Computed properties of Sr2Li2AlSn (P63mc)

This crystal was built from SrGaSn (P63/mmc) by replacing Ga by Li, then replacing 50% of the Sn by Al in an ordered pattern.

How was it computed?
The geometry is from PBEsol (VASP, 520 eV cutoff) under symmetry constraints. Values from the machine-learned potential SevenNet-l3i5 follow a separate relaxation.

Computing times, on virtual CPUs of a shared server
Method | k-points | One run
PBEsol (VASP) | 7×7×2 | 3.1 min on 2 CPUs
LAK (VASP) | 7×7×2 | 17 min on 1 CPU
SevenNet-l3i5 | n/a | under 1 s on 1 CPU
One run is the wall time to compute the 12-atom cell from scratch, at fixed geometry with those k-points, plus any analysis of its bands, orbitals and charges, which differs between methods.

The density of states is a broadened average over interpolated bands, and can be 20% or more from the value at the Fermi level itself.

Where are the atoms?
{"space_group": "P63mc (No. 186)", "abc_angstrom": [5.034, 5.034, 15.059], "angles": [90, 90, 120], "sites": [["Li", "2b", 0.3333, 0.6667, 0.3682], ["Li", "2b", 0.3333, 0.6667, 0.1238], ["Sr", "2a", 0, 0, 0.4986], ["Sr", "2a", 0, 0, 0.2519], ["Al", "2b", 0.6667, 0.3333, 0.1482], ["Sn", "2b", 0.6667, 0.3333, 0.3593]]}

What does the calculation predict?
Method | Formation energy (eV/atom) | Volume per atom (Å³) | Bulk modulus (GPa) | Density of states within 0.4 eV of E_F (states/eV per atom)
PBEsol | −0.324 | 27.54 | n/a | 0.42
SevenNet-l3i5 | −0.305 | 28.33 | 25 | n/a

It has no band gap in PBEsol, and the states at the Fermi level are mainly Sr d and Al p.

What is known of its stability?
At 0 K, SevenNet-l3i5 finds it unstable, with imaginary vibration in a supercell of 48 atoms (down to 62i cm⁻¹). Its PBEsol energy of mixing from SrLiSn and SrLiAl in the P63/mmc structure is −11 meV/atom.